Relaxed structures from a DFT study of interstitial O in InAs (F-43m)

They can include metastable forms and reference structures, such as a clean host or a free molecule. Learned potentials proposed many of the starting structures, and made any amorphous part.

A periodic cell (As27In27O), relaxed in DD-RSH-CAM:
55
Lattice="9.1235 0 -9.1235 0 9.1235 -9.1235 9.1235 9.1235 0" pbc="T T T"
As 16.882 16.678 -16.876
As 10.686 10.673 -16.719
As 13.69 13.69 -16.699
In 15.384 18.213 -15.383
In 9.152 12.185 -15.202
In 12.171 15.23 -15.179
As 13.866 16.742 -13.872
As 10.649 7.576 -13.697
As 7.629 10.621 -13.73
As 13.675 10.637 -13.677
As 10.645 13.705 -13.668
As 16.696 13.688 -13.679
In 9.122 3.062 -12.184
In 9.129 9.109 -12.184
In 6.072 12.092 -12.192
In 12.154 12.167 -12.155
In 15.165 15.232 -12.167
In 8.991 15.07 -12.141
O 11.762 16.709 -11.639
As 10.647 4.555 -10.651
As 7.608 7.587 -10.66
As 13.7 7.577 -10.652
As 16.719 10.665 -10.679
As 4.574 10.634 -10.615
As 10.646 10.616 -10.649
As 7.529 13.553 -10.614
As 13.654 13.708 -10.641
As 10.496 16.421 -10.487
In 15.194 12.184 -9.158
In 12.189 3.072 -9.124
In 9.124 6.074 -9.13
In 6.066 9.062 -9.127
In 12.183 9.107 -9.133
In 9.1 12.079 -9.104
In 6.084 15.172 -9.127
In 12.12 15.051 -8.97
As 7.61 4.544 -7.618
As 4.538 7.55 -7.597
As 10.655 7.586 -7.615
As 7.571 10.572 -7.582
As 13.729 10.615 -7.632
As 10.606 13.527 -7.508
In 6.075 6.042 -6.087
In 3.049 9.105 -6.082
In 9.115 9.058 -6.079
In 6.083 12.143 -6.079
In 12.191 12.067 -6.056
In 9.127 15.165 -6.074
As 4.557 4.516 -4.564
As 7.585 7.549 -4.552
As 10.606 10.608 -4.563
In 3.328 0.157 -3.317
In 3.052 6.062 -3.051
In 6.084 9.106 -3.051
In 0.094 0.099 -0.085

A periodic cell (As27In27O, charge -2), relaxed in DD-RSH-CAM:
55
Lattice="9.1235 0 -9.1235 0 9.1235 -9.1235 9.1235 9.1235 0" pbc="T T T"
As 13.689 13.686 -16.864
As 10.645 10.645 -16.724
As 16.722 16.722 -16.721
In 14.983 12.396 -14.98
In 12.403 14.981 -14.97
As 10.627 7.622 -13.66
As 13.686 10.516 -13.684
As 7.632 10.62 -13.655
As 10.509 13.688 -13.683
O 13.687 13.693 -13.683
As 16.865 13.687 -13.687
As 13.685 16.878 -13.686
In 12.393 12.399 -12.388
In 14.97 14.98 -12.399
In 12.164 6.083 -12.162
In 6.09 12.157 -12.157
In 9.12 9.11 -12.037
As 7.482 7.48 -10.765
As 10.738 10.732 -10.742
As 10.649 16.722 -10.65
As 10.624 4.589 -10.623
As 13.66 7.622 -10.627
As 4.593 10.62 -10.616
As 16.725 10.646 -10.647
As 7.627 13.653 -10.619
As 13.684 13.687 -10.504
In 6.093 3.034 -9.078
In 3.03 6.092 -9.073
In 9.123 6.216 -9.126
In 6.21 9.111 -9.128
In 12.037 9.111 -9.123
In 9.123 12.032 -9.125
In 9.124 18.243 -9.123
As 7.625 4.591 -7.625
As 4.588 7.622 -7.621
As 13.653 10.618 -7.635
As 10.616 13.652 -7.631
As 10.758 7.485 -7.489
As 7.508 10.73 -7.508
In 9.126 9.11 -6.209
In 6.093 0.06 -6.094
In 9.081 3.035 -6.09
In 0.051 6.092 -6.093
In 6.084 6.083 -6.084
In 3.034 9.087 -6.09
In 12.156 12.155 -6.093
As 4.56 4.549 -4.564
As 7.62 7.621 -4.588
As 10.614 10.619 -4.595
In 3.031 0.059 -3.031
In 0.046 3.034 -3.032
In 9.076 6.091 -3.029
In 6.093 9.085 -3.032
In 3.033 3.033 -0.042
In 6.094 6.092 -0.047
